Sc2Ru4GaSn (P4/mmm)

Sc2Ru4GaSn was built from Sc2Ru4GaAl (P4/mmm) by replacing Al by In, then replacing In by Sn.

How was it computed?
VASP relaxed the cell in r2SCAN, with PBE PAW potentials (Sc_sv, Ga_d, Ru_pv, Sn_d), a 450 eV cutoff, Gaussian smearing of 0.1 eV. A copy was also relaxed with PBEsol (VASP), the machine-learned potential PET-MAD-S 1.6 and vdW-DF2 (VASP).

Computing times, on virtual CPUs of a shared Intel Xeon server
Method | k-points | One run
r2SCAN (VASP) | 9×9×6 | not given
PBEsol (VASP) | 9×9×6 | not given
vdW-DF2 (VASP) | 9×9×6 | not given
PET-MAD-S 1.6 | n/a | under 1 s on 1 CPU
PBEsol+DMFT (w2dynamics) | 10×10×6 | 7.2 min on 8 CPUs
One run is the wall time to compute the 8-atom cell from scratch, at fixed geometry with those k-points, plus any analysis of its bands, orbitals and charges, which differs between methods. DMFT's k-points and times are for primitive cells, which can have fewer atoms, and one run covers its bands and all the iterations of its loop.

vdW-DF2 is the second nonlocal van der Waals functional, made for molecules. The density of states is a broadened average over interpolated bands, and can be 20% or more from the value at the Fermi level itself.

Where are the atoms?
The crystal is tetragonal, P4/mmm (No. 123), with a = 4.458 Å, c = 6.286 Å. Its sites are Sn 1c (1/2, 1/2, 0); Sc 1a (0, 0, 0), 1d (1/2, 1/2, 1/2); Ga 1b (0, 0, 1/2); Ru 4i (0, 1/2, 0.260).

What is known of its stability?
At 0 K, PET-MAD-S 1.6 finds it unstable, with imaginary vibration in a supercell of 64 atoms (down to 127i cm⁻¹).

What does the calculation predict?
Property | r2SCAN | PBEsol | PET-MAD-S 1.6 | vdW-DF2
Formation energy (eV/atom) | −0.486 | −0.440 | −0.531 | −0.391
Volume per atom (Å³) | 15.61 | 15.29 | 15.48 | 17.02
Bulk modulus (GPa) | n/a | n/a | 163 | n/a
Density of states at E_F (states/eV per atom) | 1.04 | 1.11 | n/a | 1.20

It has no band gap in r2SCAN, and the states at the Fermi level are mainly Ru d. Dynamical mean-field theory (PBEsol+DMFT in w2dynamics; U = 4.7 eV and J = 0.62 eV on Ru d) describes the paramagnet at 600 K. Such results depend on U and J. The paramagnet is a Fermi liquid. It has a mass enhancement of 1.2 and no large unscreened d moment.